Relaxed structures: Rh3Co

In Rh3Co, every Co atom was replaced by Ru or Ir. Each began in the structure of Rh3Co, and the atoms and the lattice relaxed within its symmetry.

Rh3Co (Pm-3m), spin-polarized, relaxed in r2SCAN (our DFT code):
{"group": "Pm-3m", "cell": {"a": 3.76}, "sites": [["Co", "1a", 0, 0, 0], ["Rh", "3c", 0, 0.5, 0.5]]}

Rh3Co (Pm-3m), spin-polarized, relaxed in optB86b-vdW (VASP):
{"group": "Pm-3m", "cell": {"a": 3.745}, "sites": [["Co", "1a", 0, 0, 0], ["Rh", "3c", 0, 0.5, 0.5]]}

Rh3Co (Pm-3m), spin-polarized, relaxed in TPSS (VASP):
{"group": "Pm-3m", "cell": {"a": 3.75}, "sites": [["Co", "1a", 0, 0, 0], ["Rh", "3c", 0, 0.5, 0.5]]}

Rh3Co (Pm-3m), spin-polarized, relaxed in HSE06 (our DFT code):
{"group": "Pm-3m", "cell": {"a": 3.76}, "sites": [["Co", "1a", 0, 0, 0], ["Rh", "3c", 0, 0.5, 0.5]]}

Rh3Co (Pm-3m), spin-polarized, relaxed in HISS (our DFT code) (doubtful):
{"group": "Pm-3m", "cell": {"a": 3.826}, "sites": [["Co", "1a", 0, 0, 0], ["Rh", "3c", 0, 0.5, 0.5]]}

Rh3Ru (Pm-3m), relaxed in TPSS (VASP):
{"group": "Pm-3m", "cell": {"a": 3.797}, "sites": [["Rh", "3c", 0, 0.5, 0.5], ["Ru", "1a", 0, 0, 0]]}

Rh3Ru (Pm-3m), relaxed in OFR2 (VASP):
{"group": "Pm-3m", "cell": {"a": 3.781}, "sites": [["Rh", "3c", 0, 0.5, 0.5], ["Ru", "1a", 0, 0, 0]]}

Rh3Ru (Pm-3m), relaxed in HSE06 (our DFT code):
{"group": "Pm-3m", "cell": {"a": 3.77}, "sites": [["Rh", "3c", 0, 0.5, 0.5], ["Ru", "1a", 0, 0, 0]]}

Rh3Ru (Pm-3m), relaxed in HISS (our DFT code):
{"group": "Pm-3m", "cell": {"a": 3.759}, "sites": [["Rh", "3c", 0, 0.5, 0.5], ["Ru", "1a", 0, 0, 0]]}

Rh3Ir (Pm-3m), relaxed in optB86b-vdW (VASP):
{"group": "Pm-3m", "cell": {"a": 3.816}, "sites": [["Ir", "1a", 0, 0, 0], ["Rh", "3c", 0, 0.5, 0.5]]}

Rh3Ir (Pm-3m), relaxed in TPSS (VASP):
{"group": "Pm-3m", "cell": {"a": 3.815}, "sites": [["Ir", "1a", 0, 0, 0], ["Rh", "3c", 0, 0.5, 0.5]]}

Rh3Ir (Pm-3m), relaxed in OFR2 (VASP):
{"group": "Pm-3m", "cell": {"a": 3.798}, "sites": [["Ir", "1a", 0, 0, 0], ["Rh", "3c", 0, 0.5, 0.5]]}

Rh3Ru (Pm-3m), held on the lattice of Rh3Co, relaxed in r2SCAN (our DFT code):
{"group": "Pm-3m", "cell": {"a": 3.76}, "sites": [["Rh", "3c", 0, 0.5, 0.5], ["Ru", "1a", 0, 0, 0]]}

Rh3Ru (Pm-3m), held on the lattice of Rh3Co, relaxed in PBEsol (our DFT code):
{"group": "Pm-3m", "cell": {"a": 3.724}, "sites": [["Rh", "3c", 0, 0.5, 0.5], ["Ru", "1a", 0, 0, 0]]}

Rh3Ru (Pm-3m), held on the lattice of Rh3Co, relaxed in optB86b-vdW (VASP):
{"group": "Pm-3m", "cell": {"a": 3.746}, "sites": [["Rh", "3c", 0, 0.5, 0.5], ["Ru", "1a", 0, 0, 0]]}

Rh3Ru (Pm-3m), held on the lattice of Rh3Co, relaxed in TPSS (VASP):
{"group": "Pm-3m", "cell": {"a": 3.75}, "sites": [["Rh", "3c", 0, 0.5, 0.5], ["Ru", "1a", 0, 0, 0]]}

Rh3Ru (Pm-3m), held on the lattice of Rh3Co, relaxed in OFR2 (VASP):
{"group": "Pm-3m", "cell": {"a": 3.73}, "sites": [["Rh", "3c", 0, 0.5, 0.5], ["Ru", "1a", 0, 0, 0]]}

Rh3Ru (Pm-3m), held on the lattice of Rh3Co, relaxed in HSE06 (our DFT code):
{"group": "Pm-3m", "cell": {"a": 3.76}, "sites": [["Rh", "3c", 0, 0.5, 0.5], ["Ru", "1a", 0, 0, 0]]}

Rh3Ru (Pm-3m), held on the lattice of Rh3Co, relaxed in HISS (our DFT code):
{"group": "Pm-3m", "cell": {"a": 3.826}, "sites": [["Rh", "3c", 0, 0.5, 0.5], ["Ru", "1a", 0, 0, 0]]}
